Relaxed structures: RbAu4In6

In RbAu4In6, every Au atom was replaced by Ni or Ag. Each began in the structure of RbAu4In6, and the atoms and the lattice relaxed within its symmetry.

RbAu4In6 (P-6m2), relaxed in PBEsol (VASP):
{"group": "P-6m2", "cell": {"a": 8.136, "c": 4.421}, "sites": [["Au", "1c", "1/3", "2/3", 0], ["Au", "3k", 0.4133, 0.2066, 0.5], ["In", "3j", 0.5343, 0.0686, 0], ["In", "3k", 0.1973, 0.3946, 0.5], ["Rb", "1a", 0, 0, 0]]}

RbNi4In6 (P-6m2), relaxed in PBEsol (VASP):
{"group": "P-6m2", "cell": {"a": 7.553, "c": 4.282}, "sites": [["In", "3j", 0.5322, 0.0644, 0], ["In", "3k", 0.1952, 0.3903, 0.5], ["Ni", "1c", "1/3", "2/3", 0], ["Ni", "3k", 0.4472, 0.2236, 0.5], ["Rb", "1a", 0, 0, 0]]}

RbAg4In6 (P-6m2), relaxed in PBEsol (VASP):
{"group": "P-6m2", "cell": {"a": 8.121, "c": 4.525}, "sites": [["Ag", "1c", "1/3", "2/3", 0], ["Ag", "3k", 0.422, 0.211, 0.5], ["In", "3j", 0.5352, 0.0705, 0], ["In", "3k", 0.1997, 0.3993, 0.5], ["Rb", "1a", 0, 0, 0]]}

RbNi4In6 (P-6m2), held on the lattice of RbAu4In6, relaxed in r2SCAN (VASP):
{"group": "P-6m2", "cell": {"a": 8.228, "c": 4.437}, "sites": [["In", "3j", 0.5325, 0.0651, 0], ["In", "3k", 0.2042, 0.4084, 0.5], ["Ni", "1c", "1/3", "2/3", 0], ["Ni", "3k", 0.4703, 0.2351, 0.5], ["Rb", "1a", 0, 0, 0]]}

RbNi4In6 (P-6m2), held on the lattice of RbAu4In6, relaxed in PBEsol (VASP):
{"group": "P-6m2", "cell": {"a": 8.135, "c": 4.422}, "sites": [["In", "3j", 0.5326, 0.0651, 0], ["In", "3k", 0.2026, 0.4052, 0.5], ["Ni", "1c", "1/3", "2/3", 0], ["Ni", "3k", 0.4676, 0.2338, 0.5], ["Rb", "1a", 0, 0, 0]]}
